Orthorhombic IrP4 from first principles

IrP4 was modelled from CoP4 (Pnnm; itself made from MnB4 by substitution) by replacing Co by Ir.

PBE+D3(BJ): plane-wave DFT (GPAW), gave the structure

Computing times, on virtual CPUs of a shared server
Method | k-points | One run
PBE+D3(BJ) (GPAW) | 11×11×11 | 3.3 min on 8 CPUs
r2SCAN+rVV10 (VASP) | 11×11×11 | not given
One run is the wall time to compute the 5-atom cell from scratch, at fixed geometry with those k-points, plus any analysis of its bands, orbitals and charges, which differs between methods.

The density of states is a broadened average over interpolated bands, and can be 20% or more from the value at the Fermi level itself. The formation energy's elemental references include orthorhombic P.

The crystal is orthorhombic, Immm (No. 71), with a = 3.285 Å, b = 4.730 Å, c = 9.581 Å. Its sites are P 8l (0, 0.244, 0.354); Ir 2a (0, 0, 0).

At 0 K, local-orbital LDA in the program SIESTA finds no imaginary vibration at the zone centre. In PBE+D3(BJ) it is unstable against its elements.

Property | PBE+D3(BJ)
Formation energy (eV/atom) | 0.043
Volume per atom (Å³) | 14.89
Density of states at E_F (states/eV per atom) | 0.28

It has no band gap in PBE+D3(BJ), and the states at the Fermi level are mainly P p and Ir d.